Relaxed structures: WMoO6

In a sheet of WMoO6, every Mo atom was replaced by S, Cr, Te or Re. Each began in the structure of WMoO6, and the atoms and the in-plane lattice relaxed within its symmetry.

A sheet of WSO6, unstable to distortion according to a learned potential, relaxed in r2SCAN (VASP):
8
Lattice="3.9388 0 0 0 3.1187 0 0 0 18.8413" pbc="T T F"
O 3.429 0 5.744
S 0.104 0 7.016
O 1.063 1.559 7.052
O 3.389 0 8.273
O 1.543 0 10.67
O 3.622 1.559 11.522
W 1.84 1.559 11.648
O 1.632 1.559 13.344

A sheet of WCrO6, relaxed in r2SCAN (VASP):
8
Lattice="3.8602 0 0 0 3.572 0 0 0 19.1806" pbc="T T F"
O 0.933 0 6.58
Cr 0.725 0 8.143
O 2.994 0 8.358
O 1.093 1.786 8.606
O 1.075 0 10.399
O 3.105 1.786 10.797
W 1.309 1.786 11.021
O 1.197 1.786 12.716

A sheet of WTeO6, relaxed in r2SCAN (VASP):
8
Lattice="3.7512 0 0 0 3.7414 0 0 0 19.2734" pbc="T T F"
O 1.041 0 6.324
Te 1.041 0 8.087
O 2.917 0 8.568
O 1.041 1.871 8.757
O 1.041 0 10.508
O 2.917 1.871 10.862
W 1.041 1.871 11.094
O 1.041 1.871 12.791

A sheet of WReO6, relaxed in r2SCAN (VASP):
8
Lattice="3.7665 0 0 0 3.7384 0 0 0 19.2574" pbc="T T F"
O 1.045 0 6.501
Re 1.045 0 8.186
O 2.929 0 8.353
O 1.045 1.869 8.67
O 1.045 0 10.498
O 2.929 1.869 10.818
W 1.045 1.869 11.105
O 1.045 1.869 12.796

A sheet of WCrO6, held on the lattice of WMoO6, relaxed in r2SCAN (VASP):
8
Lattice="3.8221 0 0 0 3.7074 0 0 0 19.3199" pbc="T T F"
O 0.955 0 6.716
Cr 0.74 0 8.279
O 2.969 0 8.487
O 1.071 1.854 8.703
O 1.088 0 10.483
O 3.065 1.854 10.794
W 1.255 1.854 11.027
O 1.166 1.854 12.722

A sheet of WCrO6, held on the lattice of WMoO6, relaxed in PBEsol (VASP):
8
Lattice="3.8064 0 0 0 3.7143 0 0 0 19.3199" pbc="T T F"
O 0.965 0 6.744
Cr 0.743 0 8.294
O 2.962 0 8.496
O 1.062 1.857 8.707
O 1.088 0 10.472
O 3.053 1.857 10.782
W 1.232 1.857 11.008
O 1.153 1.857 12.71
